Relaxed structures: GeS2

In GeS2, a fraction x of the S atoms was replaced by Te. Every composition used one cell of 6 atoms with 4 of these sites, and the atoms and the lattice relaxed.

GeS2 (I-42d), relaxed in PBEsol (GPAW):
{"group": "I-42d", "cell": {"a": 5.578, "c": 9.032}, "sites": [["Ge", "4a", 0, 0, 0], ["S", "8d", 0.2394, 0.75, 0.125]]}

GeS2 (I-42d), relaxed in BLYP (Quantum ESPRESSO):
{"group": "I-42d", "cell": {"a": 5.996, "c": 9.308}, "sites": [["Ge", "4a", 0, 0, 0], ["S", "8d", 0.213, 0.75, 0.125]]}

GeS2 (I-42d), relaxed in r2SCAN-L (VASP):
{"group": "I-42d", "cell": {"a": 5.653, "c": 9.023}, "sites": [["Ge", "4a", 0, 0, 0], ["S", "8d", 0.2318, 0.75, 0.125]]}

GeS2 (I-42d), relaxed in r2SCANh (VASP):
{"group": "I-42d", "cell": {"a": 5.64, "c": 9.033}, "sites": [["Ge", "4a", 0, 0, 0], ["S", "8d", 0.2288, 0.75, 0.125]]}

GeS2 (I-42d), relaxed in HSE06 (VASP):
{"group": "I-42d", "cell": {"a": 5.717, "c": 9.022}, "sites": [["Ge", "4a", 0, 0, 0], ["S", "8d", 0.2229, 0.75, 0.125]]}

GeS2 (I-42d), relaxed in LDA (SIESTA) (doubtful: it relaxed to a cell whose proportions differ from the given one's by over 8%):
{"group": "I-42d", "cell": {"a": 5.223, "c": 9.525}, "sites": [["Ge", "4a", 0, 0, 0], ["S", "8d", 0.2345, 0.75, 0.625]]}

Ge2TeS3 (C2), relaxed in PBEsol (GPAW):
{"group": "C2", "cell": {"a": 10.726, "b": 5.648, "c": 5.962, "beta": 119.36}, "sites": [["Ge", "4c", 0.1269, 0.1185, 0.3838], ["S", "2b", 0, 0.8814, 0.5], ["S", "4c", 0.2477, 0.3651, 0.7198], ["Te", "2a", 0, 0.4014, 0]]}

Ge2TeS3 (C2), relaxed in r2SCAN (VASP):
{"group": "C2", "cell": {"a": 10.739, "b": 5.776, "c": 6.132, "beta": 119.98}, "sites": [["Ge", "4c", 0.1272, 0.8682, 0.885], ["S", "2a", 0, 0.6438, 0], ["S", "4c", 0.2462, 0.1172, 0.2051], ["Te", "2b", 0, 0.1355, 0.5]]}

Ge2TeS3 (C2), relaxed in r2SCAN-L (VASP):
{"group": "C2", "cell": {"a": 10.743, "b": 5.747, "c": 6.079, "beta": 119.72}, "sites": [["Ge", "4c", 0.1277, 0.1181, 0.3856], ["S", "2b", 0, 0.8897, 0.5], ["S", "4c", 0.2464, 0.3671, 0.7101], ["Te", "2a", 0, 0.3898, 0]]}

Ge2Te3S (C2), relaxed in PBEsol (GPAW):
{"group": "C2", "cell": {"a": 11.801, "b": 5.885, "c": 5.632, "beta": 114.65}, "sites": [["Ge", "4c", 0.1243, 0.8972, 0.8976], ["S", "2a", 0, 0.1317, 0], ["Te", "2b", 0, 0.629, 0.5], ["Te", "4c", 0.2252, 0.5975, 0.2728]]}

GeTe2 (I-42d), relaxed in LDA (SIESTA):
{"group": "I-42d", "cell": {"a": 5.708, "c": 11.253}, "sites": [["Ge", "4a", 0, 0, 0], ["Te", "8d", 0.1985, 0.75, 0.625]]}
